Relaxed structures: Hf2WIrO8

Films of Hf2WIrO8 were cut with (010) or (100) faces. Each has the bulk's composition, and bare surfaces. Indices refer to the conventional cell of the ordered crystal (Cmm2). On the tetragonal axes of the simpler crystal in which W and Ir aren't told apart, (010) is of the type {110} and (100) is of the type {110}. The in-plane lattice was held at the bulk's, and all atoms relaxed.

Hf2WIrO8 (Cmm2), relaxed in PBEsol:
{"group": "Cmm2", "cell": {"a": 6.801, "b": 6.81, "c": 6.077}, "sites": [["Hf", "2a", 0, 0, 0.9971], ["Hf", "2b", 0, 0.5, 0.2542], ["Ir", "2b", 0, 0.5, 0.7378], ["O", "4d", 0.1955, 0.5, 0.9932], ["O", "4d", 0.2159, 0.5, 0.502], ["O", "4e", 0, 0.1946, 0.2656], ["O", "4e", 0, 0.2012, 0.7383], ["W", "2a", 0, 0, 0.5128]]}

The (010) surface of Hf2WIrO8 (Cmm2), 10.2 Å film, relaxed in r2SCAN:
36
Lattice="6.1506 0 0 0 6.7849 0 0 0 22.5512" pbc="T T F"
O 1.62 3.392 6.611
O 4.521 3.392 6.63
O 6.101 1.321 7.719
O 3.082 1.429 7.704
W 3.058 3.392 7.693
O 3.082 5.356 7.704
O 6.101 5.464 7.719
Ir 1.56 0 7.751
Hf 0.013 3.392 7.896
Hf 4.563 0 8.012
O 1.673 3.392 9.202
O 4.506 3.392 9.196
O 1.595 0 9.927
O 4.542 0 9.959
Hf 0.064 0 11.276
W 2.927 0 11.276
O 3.115 1.916 11.276
O 0.065 2.073 11.276
Ir 1.642 3.392 11.276
Hf 4.61 3.392 11.276
O 0.065 4.711 11.276
O 3.115 4.869 11.276
O 1.595 0 12.625
O 4.542 0 12.592
O 1.673 3.392 13.349
O 4.506 3.392 13.355
Hf 4.563 0 14.54
Hf 0.013 3.392 14.656
Ir 1.56 0 14.801
O 6.101 1.321 14.832
O 3.082 1.429 14.847
O 3.082 5.356 14.847
O 6.101 5.464 14.832
W 3.058 3.392 14.858
O 1.62 3.392 15.94
O 4.521 3.392 15.921

The (010) surface of Hf2WIrO8 (Cmm2), 10.2 Å film, relaxed in PBEsol:
36
Lattice="6.077 0 0 0 6.8011 0 0 0 22.5512" pbc="T T F"
O 1.584 3.401 6.607
O 4.485 3.401 6.624
O 6.051 1.316 7.731
O 3.033 1.441 7.696
W 3.023 3.401 7.702
O 3.033 5.36 7.696
O 6.051 5.485 7.731
Ir 1.562 0 7.768
Hf 0.013 3.401 7.9
Hf 4.493 0 8.005
O 1.662 3.401 9.222
O 4.443 3.401 9.201
O 1.567 0 9.913
O 4.47 0 9.953
Hf 0.051 0 11.276
W 2.886 0 11.276
O 3.067 1.918 11.276
O 0.08 2.079 11.276
Ir 1.637 3.401 11.276
Hf 4.541 3.401 11.276
O 0.08 4.722 11.276
O 3.067 4.883 11.276
O 1.567 0 12.638
O 4.47 0 12.599
O 1.662 3.401 13.329
O 4.443 3.401 13.351
Hf 4.493 0 14.546
Hf 0.013 3.401 14.651
Ir 1.562 0 14.783
O 6.051 1.316 14.82
W 3.023 3.401 14.85
O 6.051 5.485 14.82
O 3.033 1.441 14.855
O 3.033 5.36 14.855
O 1.584 3.401 15.944
O 4.485 3.401 15.927

The (100) surface of Hf2WIrO8 (Cmm2), 10.2 Å film, relaxed in r2SCAN:
36
Lattice="6.8058 0 0 0 6.1506 0 0 0 22.7388" pbc="T T F"
O 0 0.103 6.622
O 0 3.024 6.648
O 2.155 4.534 7.737
O 4.651 4.534 7.737
Hf 0 4.655 7.693
O 2.082 1.637 7.862
O 4.724 1.637 7.862
Hf 3.403 0.022 8.024
Ir 0 1.576 7.957
W 3.403 3.065 8.158
O 0 6.068 9.314
O 0 3.065 9.457
O 3.403 3.053 9.967
O 3.403 6.145 9.954
Ir 3.403 1.55 11.369
O 1.34 1.58 11.369
O 5.466 1.58 11.369
W 0 3.004 11.369
O 1.377 4.505 11.369
O 5.429 4.505 11.369
Hf 3.403 4.69 11.369
Hf 0 6.137 11.369
O 3.403 3.053 12.772
O 3.403 6.145 12.785
O 0 3.065 13.282
O 0 6.068 13.425
W 3.403 3.065 14.581
Hf 3.403 0.022 14.715
Ir 0 1.576 14.782
O 2.082 1.637 14.877
O 4.724 1.637 14.877
O 2.155 4.534 15.002
O 4.651 4.534 15.002
Hf 0 4.655 15.046
O 0 0.103 16.117
O 0 3.024 16.09
